Relaxed structures: AgGeSeS2

Sheets with different numbers of (001) layers were taken from layered AgGeSeS2, stacked as in the bulk. Indices refer to the conventional cell of the ordered crystal (C2/m). Each sheet stands free in vacuum, and its atoms and in-plane lattice relaxed.

AgGeSeS2 (C2/m), relaxed in LDA (CP2K):
{"group": "C2/m", "cell": {"a": 12.823, "b": 3.526, "c": 9.565, "beta": 92.9}, "sites": [["Ag", "4i", 0.1142, 0, 0.4229], ["Ge", "4i", 0.0872, 0.5, 0.7957], ["S", "4i", 0.1446, 0, 0.9241], ["S", "4i", 0.1622, 0.5, 0.5938], ["Se", "4i", 0.0953, 0.5, 0.2273]]}

A sheet of AgGeSeS2 (C2/m), 1 layer, relaxed in r2SCAN+D3(BJ) (our DFT code):
10
Lattice="6.8216 0.0468 0 -0.9284 3.3894 0 0 0 21.2946" pbc="T T F"
S 4.066 2.936 6.513
Ge 5.16 1.414 7.756
Se 0.599 1.986 8.004
S 4.117 1.128 9.689
Ag 1.218 0.334 9.919
Ag 4.191 2.97 11.376
S 1.291 2.176 11.606
Se 4.81 1.318 13.291
Ge 0.249 1.89 13.539
S 1.343 0.368 14.782

A sheet of AgGeSeS2 (C2/m), 1 layer, relaxed in rVV10 (our DFT code):
10
Lattice="6.8776 0.0245 0 -0.9476 3.4593 0 0 0 21.2946" pbc="T T F"
S 3.983 2.95 6.491
Ge 5.157 1.413 7.727
Se 0.6 2.024 7.891
S 4.153 1.138 9.731
Ag 1.262 0.346 9.84
Ag 4.18 3.005 11.454
S 1.289 2.213 11.563
Se 4.843 1.327 13.403
Ge 0.285 1.937 13.568
S 1.46 0.4 14.804

A sheet of AgGeSeS2 (C2/m), 1 layer, relaxed in LDA (CP2K):
10
Lattice="6.6245 0.0087 0 -0.9204 3.3598 0 0 0 21.2946" pbc="T T F"
S 3.819 2.852 6.602
Ge 4.959 1.358 7.814
Se 0.579 1.965 8.006
S 3.951 1.082 9.752
Ag 1.175 0.322 9.904
Ag 4.059 2.918 11.391
S 1.283 2.158 11.543
Se 4.655 1.275 13.288
Ge 0.276 1.882 13.481
S 1.415 0.388 14.693

A sheet of AgGeSeS2 (C2/m), 2 layers, relaxed in r2SCAN+D3(BJ) (our DFT code):
20
Lattice="6.8024 0.035 0 -0.9318 3.4015 0 0 0 31.1354" pbc="T T F"
S 4.044 2.936 6.476
Ge 5.145 1.409 7.712
Se 0.604 1.994 7.945
S 4.118 1.128 9.653
Ag 1.233 0.338 9.851
Ag 4.16 2.968 11.342
S 1.27 2.176 11.542
Se 4.784 1.311 13.244
Ge 0.242 1.895 13.482
S 1.347 0.369 14.718
S 3.558 2.803 16.417
Ge 4.663 1.277 17.654
Se 0.121 1.862 17.891
S 3.636 0.996 19.593
Ag 0.745 0.204 19.793
Ag 3.672 2.834 21.285
S 0.787 2.044 21.482
Se 4.301 1.178 23.191
Ge -0.24 1.763 23.423
S 0.861 0.236 24.659

A sheet of AgGeSeS2 (C2/m), 2 layers, relaxed in rVV10 (our DFT code):
20
Lattice="6.8803 0.0125 0 -0.9541 3.4831 0 0 0 31.1354" pbc="T T F"
S 3.996 2.967 6.481
Ge 5.18 1.419 7.706
Se 0.618 2.042 7.862
S 4.172 1.143 9.71
Ag 1.299 0.356 9.796
Ag 4.167 3.014 11.419
S 1.268 2.22 11.53
Se 4.82 1.32 13.344
Ge 0.262 1.944 13.528
S 1.413 0.387 14.782
S 3.538 2.841 16.354
Ge 4.689 1.285 17.607
Se 0.131 1.908 17.792
S 3.683 1.009 19.606
Ag 0.784 0.215 19.716
Ag 3.652 2.873 21.339
S 0.779 2.086 21.425
Se 4.332 1.187 23.274
Ge -0.229 1.809 23.43
S 0.955 0.262 24.654

A sheet of AgGeSeS2 (C2/m), 2 layers, relaxed in LDA (CP2K):
20
Lattice="6.6388 0.0001 0 -0.9267 3.383 0 0 0 31.1354" pbc="T T F"
S 3.845 2.872 6.759
Ge 4.993 1.368 7.959
Se 0.598 1.982 8.146
S 3.974 1.089 9.893
Ag 1.22 0.334 10.031
Ag 4.067 2.933 11.514
S 1.273 2.167 11.683
Se 4.652 1.274 13.392
Ge 0.259 1.889 13.613
S 1.366 0.374 14.851
S 3.406 2.751 16.284
Ge 4.512 1.236 17.522
Se 0.12 1.851 17.744
S 3.499 0.958 19.453
Ag 0.704 0.193 19.621
Ag 3.552 2.791 21.104
S 0.797 2.037 21.242
Se 4.174 1.143 22.989
Ge -0.222 1.758 23.176
S 0.926 0.254 24.376
